Crystal record: Ga2IBr (C2/m)

The starting structure is a calculated one from the Alexandria database (agm005663516).

Structure relaxed by HSE06+D3 in the program VASP. Also run on that structure: MS-B86bl (VASP). Relaxed separately: r2SCAN+D3(BJ) (VASP) and the machine-learned potential PET-MAD-S 1.6+D3(BJ).

Computing times, on virtual CPUs of a shared Intel Xeon server
Method | k-points | One run
HSE06+D3 (VASP) | 3×3×3 | 6.6 min on 16 CPUs
r2SCAN+D3(BJ) (VASP) | 6×6×6 | 4.3 min on 4 CPUs
MS-B86bl (VASP) | 6×6×6 | 9.2 min on 2 CPUs
PET-MAD-S 1.6+D3(BJ) | n/a | under 1 s on 1 CPU
One run is the wall time to compute the 8-atom cell from scratch, at fixed geometry with those k-points, plus any analysis of its bands, orbitals and charges, which differs between methods. Semilocal runs correct the energies, forces and stresses of HSE06+D3 (VASP) for a coarse k-mesh, and a single run's time leaves them out.

Spin-orbit coupling is left out of the properties listed below, though the crystal holds I. The formation energy's elemental references include the Br2 molecule and the I2 molecule. HSE06+D3 (VASP): In tests on layered crystals, this functional mostly had a layer's own lattice within 1%, but put the layers 2 to 3% too far apart. MS-B86bl is a meta-GGA “made simple”, meant for molecules on metals. MS-B86bl typically makes a semiconductor's gap 0.8 eV too narrow. The HSE06+D3 k-mesh is coarse, which can put its gap about 0.1 eV off.

The crystal is monoclinic (C2/m). Its primitive cell in fractional coordinates:
a, b, c = 4.623, 5.025, 14.1 Å; α, β, γ = 82.48°, 80.57°, 62.62°
Ga 0.2004 0.0992 0.5
Ga 0.7996 0.9008 0.5
Ga 0.2967 0.4065 0.0001
Ga 0.7033 0.5935 0.9999
Br 0.053 0.526 0.3679
Br 0.947 0.474 0.6321
I 0.4399 0.9703 0.15
I 0.5601 0.0297 0.85

At 0 K, PET-MAD-S 1.6+D3(BJ) finds no imaginary vibration in a supercell of 32 atoms.

Property | Method and value
Band gap (eV) | HSE06+D3 gives 1.26, r2SCAN+D3(BJ) gives 0.78, MS-B86bl gives 0.74
Formation energy (eV/atom) | r2SCAN+D3(BJ) gives −0.656, PET-MAD-S 1.6+D3(BJ) gives −0.643
Volume per atom (Å³) | HSE06+D3 gives 35.79, r2SCAN+D3(BJ) gives 34.32, PET-MAD-S 1.6+D3(BJ) gives 33.96
Bulk modulus (GPa) | PET-MAD-S 1.6+D3(BJ) gives 16
Harmonic-mean electron mass (m_e) | MS-B86bl gives 0.153
Harmonic-mean hole mass (m_e) | r2SCAN+D3(BJ) gives 0.19, MS-B86bl gives 0.17

Rev-vdW-DF2 in the program VASP disagrees on the band gap, giving 0.31 eV.